Relaxed structures: Ta5TiC6

A uniaxial stress strained Ta5TiC6 along [100]. Positive strain is tensile. The atoms and the rest of the lattice relaxed, so that the only stress is the imposed one.

Ta5TiC6 (Cmmm), -1.5% uniaxial strain along [100], relaxed in PBEsol (Quantum ESPRESSO) (doubtful: the k-mesh, or the interpolation on it, may be too coarse):
{"group": "Cmmm", "cell": {"a": 4.356, "b": 13.268, "c": 4.435}, "sites": [["C", "2b", 0, 0.5, 0], ["C", "2d", 0, 0, 0.5], ["C", "4i", 0, 0.1654, 0], ["C", "4j", 0, 0.3327, 0.5], ["Ta", "2c", 0, 0.5, 0.5], ["Ta", "4i", 0, 0.3354, 0], ["Ta", "4j", 0, 0.1648, 0.5], ["Ti", "2a", 0, 0, 0]]}

Ta5TiC6 (Cmmm), -0.75% uniaxial strain along [100], relaxed in PBEsol (Quantum ESPRESSO) (doubtful: the k-mesh, or the interpolation on it, may be too coarse):
{"group": "Cmmm", "cell": {"a": 4.389, "b": 13.25, "c": 4.429}, "sites": [["C", "2b", 0, 0.5, 0], ["C", "2d", 0, 0, 0.5], ["C", "4i", 0, 0.1653, 0], ["C", "4j", 0, 0.3328, 0.5], ["Ta", "2c", 0, 0.5, 0.5], ["Ta", "4i", 0, 0.3352, 0], ["Ta", "4j", 0, 0.1649, 0.5], ["Ti", "2a", 0, 0, 0]]}

Ta5TiC6 (Cmmm), +0.75% uniaxial strain along [100], relaxed in PBEsol (Quantum ESPRESSO) (doubtful: the k-mesh, or the interpolation on it, may be too coarse):
{"group": "Cmmm", "cell": {"a": 4.455, "b": 13.219, "c": 4.418}, "sites": [["C", "2b", 0, 0.5, 0], ["C", "2d", 0, 0, 0.5], ["C", "4i", 0, 0.1652, 0], ["C", "4j", 0, 0.3329, 0.5], ["Ta", "2c", 0, 0.5, 0.5], ["Ta", "4i", 0, 0.335, 0], ["Ta", "4j", 0, 0.1648, 0.5], ["Ti", "2a", 0, 0, 0]]}

Ta5TiC6 (Cmmm), +1.5% uniaxial strain along [100], relaxed in PBEsol (Quantum ESPRESSO) (doubtful: the k-mesh, or the interpolation on it, may be too coarse):
{"group": "Cmmm", "cell": {"a": 4.488, "b": 13.205, "c": 4.413}, "sites": [["C", "2b", 0, 0.5, 0], ["C", "2d", 0, 0, 0.5], ["C", "4i", 0, 0.1651, 0], ["C", "4j", 0, 0.3329, 0.5], ["Ta", "2c", 0, 0.5, 0.5], ["Ta", "4i", 0, 0.3349, 0], ["Ta", "4j", 0, 0.1648, 0.5], ["Ti", "2a", 0, 0, 0]]}

Ta5TiC6 (Cmmm), +1.5% uniaxial strain along [100], other dimensions held, relaxed in PBEsol (Quantum ESPRESSO) (doubtful: the k-mesh, or the interpolation on it, may be too coarse):
{"group": "Cmmm", "cell": {"a": 4.488, "b": 13.234, "c": 4.423}, "sites": [["C", "2b", 0, 0.5, 0], ["C", "2d", 0, 0, 0.5], ["C", "4i", 0, 0.1652, 0], ["C", "4j", 0, 0.3329, 0.5], ["Ta", "2c", 0, 0.5, 0.5], ["Ta", "4i", 0, 0.3349, 0], ["Ta", "4j", 0, 0.1648, 0.5], ["Ti", "2a", 0, 0, 0]]}
